Computed properties of Ti3Pt2NiGe3 (P3m1)

The starting structure is that of TiPtGe (F-43m), with 1/3 of the Pt replaced by Ni in one ordered arrangement.

Method
Structure relaxed by r2SCAN in our DFT code. Also run on that structure: the hybrid HSE06 (our DFT code). Relaxed separately: PBEsol (our DFT code) and the machine-learned potential PET-OMat-S.

Computing times, on virtual CPUs of a shared AMD EPYC server
Method | k-points | One run
r2SCAN (our DFT code) | 8×8×3 | 58 s on 1 CPU
r2SCAN (VASP) | 8×8×3 | not given
PBEsol (our DFT code) | 8×8×3 | 45 s on 1 CPU
r2SCAN+rVV10 (our DFT code) | 8×8×3 | 37 s on 1 CPU
HSE06 (our DFT code) | 4×4×2 | 2 min on 1 CPU
N12-SX (VASP) | 4×4×2 | not given
PET-OMat-S | n/a | under 1 s on 1 CPU
One run is the wall time to compute the 9-atom cell from scratch, at fixed geometry with those k-points, plus any analysis of its bands, orbitals and charges, which differs between methods. Semilocal runs correct the energies, forces and stresses of HSE06 (our DFT code) for a coarse k-mesh, and a single run's time leaves them out.

The properties listed below are for a state with no moment on Ni. Spin-orbit coupling is left out of the properties listed below, though the crystal holds Pt. The HSE06 k-mesh is coarse, which can put its gap about 0.1 eV off.

Properties
Property | r2SCAN | HSE06 | PBEsol | PET-OMat-S
Band gap (eV) | 0.91 | 1.19 | 0.83 | n/a
Formation energy (eV/atom) | −0.883 | n/a | −0.827 | −0.794
Volume per atom (Å³) | 16.66 | n/a | 16.43 | 17.04
Bulk modulus (GPa) | n/a | n/a | 163 | 146
Harmonic-mean electron mass (m_e) | 1.974 | 1.447 | 1.884 | n/a
Harmonic-mean hole mass (m_e) | 0.76 | 0.70 | 0.83 | n/a
Shear modulus (GPa) | n/a | n/a | 69 | 63
Debye temperature from elasticity (K) | n/a | n/a | 362 | 348
Highest TO phonon at Γ (cm⁻¹) | n/a | n/a | 308 | 309

In r2SCAN the gap is indirect; the valence edge is mainly Ti d.

Stability
At 0 K, PBEsol finds no imaginary vibration at the zone centre.

Structure
The crystal is trigonal, P3m1 (No. 156), with a = 4.132 Å, c = 10.140 Å. Its sites are Ti 1a (0, 0, 0.9914), 1c (2/3, 1/3, 0.6778), 1b (1/3, 2/3, 0.3335); Ni 1c (2/3, 1/3, 0.9159); Ge 1a (0, 0, 0.5002), 1c (2/3, 1/3, 0.1535), 1b (1/3, 2/3, 0.8434); Pt 1a (0, 0, 0.2458), 1b (1/3, 2/3, 0.5884).